Monoclinic TaNb3CN from first principles

TaNb3CN was modelled from TaMo3CN (Cm; itself made from Mo2N by substitution) by replacing Mo by Nb.

How was it computed?
Our DFT code relaxed the cell in r2SCAN, with our DFT code's soft PAW datasets, plane waves to 500 eV, Gaussian smearing of 0.1 eV. A copy was also relaxed with PBEsol (our DFT code).

Computing times, on virtual CPUs of a shared AMD EPYC server
Method | k-points | One run
r2SCAN (our DFT code) | 14×14×8 | 3.9 min on 1 CPU
PBEsol (our DFT code) | 14×14×8 | 2.3 min on 1 CPU
OFR2 (VASP) | 14×14×8 | not given
r2SCAN+SOC (our DFT code) | 14×14×8 | 5.2 min on 8 CPUs
HSE06 (our DFT code) | 11×11×7 | 2.3 min on 8 CPUs
HSEsol+SOC (our DFT code) | 11×11×7 | 5.3 min on 16 CPUs
One run is the wall time to compute the 6-atom cell from scratch, at fixed geometry with those k-points, plus any analysis of its bands, orbitals and charges, which differs between methods.

A machine-learned potential finds that this structure, once disturbed, distorts and gains at least 86 meV per atom. The formation energy's elemental references include diamond-cubic C. The plasma energy is the unscreened one, from the bands' slopes on the Fermi surface, which was sampled on a fine grid of its own, and not on the k-mesh. It is not the plasmon's energy, which is shifted by transitions between bands. Among metals that have been measured, Drude fits to optical data mostly come within 10% of such values for simple and noble metals. They are up to about 40% lower for transition metals and their compounds, and lower still for strongly correlated ones. The mean over directions is a root mean square. Spin-orbit coupling can matter with Ta: in tests on metals with 5d elements, it lowered the plasma energy by 5% typically and 17% at most. The product ρλ of resistivity and mean free path follows from the Fermi surface alone, which was sampled on a fine grid of its own, and not on the k-mesh. It assumes one mean free path λ for all electrons, and gives neither ρ nor λ by itself. The smaller it is, the less resistivity a thin film's or wire's surfaces add. As a guide to real films it is rough: among metals that have been measured, fits to resistivity against thickness match it for some, and are larger for most, at times tenfold. The mean over directions is a harmonic one. Spin-orbit coupling can matter with Ta: in tests on W and Pt, it raised ρλ by 10 to 25%.

Where are the atoms?
The crystal is monoclinic (Cm). Its primitive cell in POSCAR format:
TaNb3CN
1.0
5.0359 -1.5493 0.0352
5.0359 1.5493 0.0352
-0.7695 0 5.3209
C N Nb Ta
1 1 3 1
Direct
0.5009 0.5009 0.4983
0.0002 0.0002 0.0029
0.3751 0.3751 0.1313
0.8767 0.8767 0.6351
0.6244 0.6244 0.8684
0.1228 0.1228 0.3639

What does the calculation predict?
Method | Formation energy (eV/atom) | Volume per atom (Å³) | Drude plasma energy (mean over directions), in eV | Resistivity times mean free path, ρλ (mean over directions), in 10⁻¹⁶ Ω m²
r2SCAN | −0.696 | 13.85 | 4.56 | 10.9
PBEsol | −0.688 | 13.58 | 4.59 | 10.4

It has no band gap in r2SCAN, and the states at the Fermi level are mainly Nb d. It has none in HSE06 or HSEsol+SOC either.

What is known of its stability?
At 0 K, PBEsol finds it unstable against strain.